Trigonal Li2Cr3OsO8 from first principles

The starting structure is that of Li2Cr3NbO8 (Cm), with Nb replaced by Os.

Method
VASP relaxed the atoms and the lattice in PBE+U, with PBE PAW potentials (Li_sv, O, Cr_pv, Os), a 520 eV cutoff, Gaussian smearing of 0.05 eV, U = 3.7 eV on Cr d and 5×5×5 k-points along the computed cell's own vectors. r2SCAN was run once at that geometry, with no U, from the same starting spins. Its potential for Cr has the 3p shell in the core. The spins are collinear and spin–orbit coupling is left out, so no moment has an orbital part. An atom's moment is the part within a sphere round it, so the atoms' moments needn't add up to the cell's. In a test, such moments on V to Ni lay typically 0.2 to 0.4 μB from measured ordered moments. In a test, a search of spin orders like the one below ended with antiparallel spins for three in four known antiferromagnets, and with parallel ones for seven in eight ferromagnets.

Computing times, on virtual CPUs of a shared Intel Xeon server
Method | k-points | Work | Runs | Total CPU time
PBE+U (VASP) | 5×5×5 | 1 cell of 28 atoms, relaxed | 8 | 4.9 h
r2SCAN (VASP) | 5×5×5 | 1 cell of 28 atoms, fixed geometry | 1 | 2 h
A total includes any relaxation, mostly from another method's geometry, and further runs for band edges, spin states, other properties or references, whose cells and meshes can differ.

The relaxed crystal lies within 0.1 Å of the higher symmetry R-3m. In a test of crystals so near a higher symmetry, about one in twenty had stopped over 1 meV per atom short of its minimum. The PBE+U formation energy is against the pure elements, each relaxed by the same method but with no U on Cr. It includes the fitted corrections of Wang et al. (2021) that the Materials Project uses: −0.687 eV for each O and −1.999 eV for each Cr. In a test on known compounds, such values lay typically 0.05 eV per atom from measured enthalpies, and over 0.18 in one case of ten. It doesn't show whether the crystal is stable against other compounds.

Results
Net spin moment of the 28-atom cell: PBE+U gives 0.00 μB, r2SCAN gives 0.00 μB
Formation energy: PBE+U gives −2.159 eV/atom
Volume: PBE+U gives 10.92 Å³ per atom

In PBE+U the state given has antiparallel spins that cancel, and a gap at the computed k-points. Its spins started with sizes of 4 μB on Cr and 1 μB on Os. The cell was doubled to hold this order. The crystal was first relaxed from a start with parallel spins, and two other patterns of signs were then tried at that geometry. The lower lay 131 meV per atom of Cr or Os below the first state, so it was relaxed in its turn and is the one given. The first had parallel spins, with a net moment of 18.87 μB for this cell. An order that wasn't tried may lie lower. The relaxation kept the symmetry of the atoms and their starting spins. Any distortions of under 0.02 Å were then averaged out. The crystal started in the space group Cm and ended in R3m. That change may belong to this one state at 0 K, and need not be seen in a sample.

Structure
The crystal is trigonal (R3m). Its 28-atom cell in JSON:
{"lattice_angstrom": [[5.2015, -3.0031, -0.0026], [0.0, 6.0062, 0.0], [3.4725, 0.0, 9.7884]], "species": ["Li", "Li", "Li", "Li", "O", "O", "O", "O", "O", "O", "O", "O", "O", "O", "O", "O", "O", "O", "O", "O", "Cr", "Cr", "Cr", "Cr", "Cr", "Cr", "Os", "Os"], "fractional": [[0.8678, 0.9339, 0.1982], [0.131, 0.5655, 0.3035], [0.8678, 0.4339, 0.6982], [0.131, 0.0655, 0.8035], [0.7344, 0.8672, 0.3983], [0.2644, 0.6322, 0.1035], [0.2811, 0.1405, 0.1223], [0.7372, 0.5967, 0.1223], [0.7372, 0.1405, 0.1223], [0.2673, 0.3563, 0.3764], [0.2673, 0.911, 0.3764], [0.7126, 0.3563, 0.3764], [0.7344, 0.3672, 0.8983], [0.2644, 0.1322, 0.6035], [0.2811, 0.6405, 0.6223], [0.7372, 0.0967, 0.6223], [0.7372, 0.6405, 0.6223], [0.2673, 0.8563, 0.8764], [0.2673, 0.411, 0.8764], [0.7126, 0.8563, 0.8764], [0.4993, 0.9996, 0.5011], [0.4993, 0.4997, 0.5011], [0.9991, 0.9996, 0.5011], [0.4993, 0.4996, 0.0011], [0.4993, 0.9997, 0.0011], [0.9991, 0.4996, 0.0011], [0.5018, 0.2509, 0.2473], [0.5018, 0.7509, 0.7473]]}

Spin moments in μB, in the same order of atoms:
PBE+U: 0.00 0.00 0.00 0.00 −0.02 0.02 0.13 0.13 0.13 0.05 0.05 0.05 0.02 −0.02 −0.13 −0.13 −0.13 −0.05 −0.05 −0.05 2.96 2.96 2.96 −2.96 −2.96 −2.96 2.02 −2.02
r2SCAN: 0.00 0.00 0.00 0.00 0.01 −0.02 0.12 0.12 0.12 0.07 0.07 0.07 −0.01 0.02 −0.12 −0.12 −0.12 −0.07 −0.07 −0.07 2.89 2.89 2.89 −2.89 −2.89 −2.89 2.13 −2.13